Relaxed structures: Ca2SiO4

In Ca2SiO4, every Si atom was replaced by Ge or Sn. Each began in the structure of Ca2SiO4, and the atoms and the lattice relaxed within its symmetry.

Ca2SiO4 (P21/c), relaxed in PBEsol:
{"group": "P2_1/c", "cell": {"a": 5.702, "b": 8.185, "c": 9.08, "beta": 118.33}, "sites": [["Ca", "4e", 0.1477, 0.0122, 0.3646], ["Ca", "4e", 0.4183, 0.1577, 0.1277], ["O", "4e", 0.0268, 0.1929, 0.5238], ["O", "4e", 0.2123, 0.5595, 0.3951], ["O", "4e", 0.3317, 0.6024, 0.7146], ["O", "4e", 0.4852, 0.6793, 0.065], ["Si", "4e", 0.2417, 0.6935, 0.5369]]}

Ca2SnO4 (P21/c), relaxed in PBEsol:
{"group": "P2_1/c", "cell": {"a": 5.82, "b": 8.101, "c": 9.859, "beta": 114.81}, "sites": [["Ca", "4e", 0.1644, 0.0283, 0.3938], ["Ca", "4e", 0.4701, 0.2323, 0.209], ["O", "4e", 0.083, 0.174, 0.5621], ["O", "4e", 0.2127, 0.584, 0.2917], ["O", "4e", 0.2156, 0.5133, 0.6498], ["O", "4e", 0.4569, 0.6893, 0.039], ["Sn", "4e", 0.1588, 0.6442, 0.4663]]}

Ca2GeO4 (P21/c), held on the lattice of Ca2SiO4, relaxed in PBEsol:
{"group": "P2_1/c", "cell": {"a": 5.702, "b": 8.185, "c": 9.08, "beta": 118.33}, "sites": [["Ca", "4e", 0.1532, 0.0136, 0.3728], ["Ca", "4e", 0.4302, 0.1625, 0.1373], ["Ge", "4e", 0.2306, 0.6842, 0.5298], ["O", "4e", 0.0504, 0.1887, 0.5367], ["O", "4e", 0.2127, 0.5401, 0.3825], ["O", "4e", 0.3373, 0.5925, 0.7234], ["O", "4e", 0.4893, 0.6771, 0.062]]}
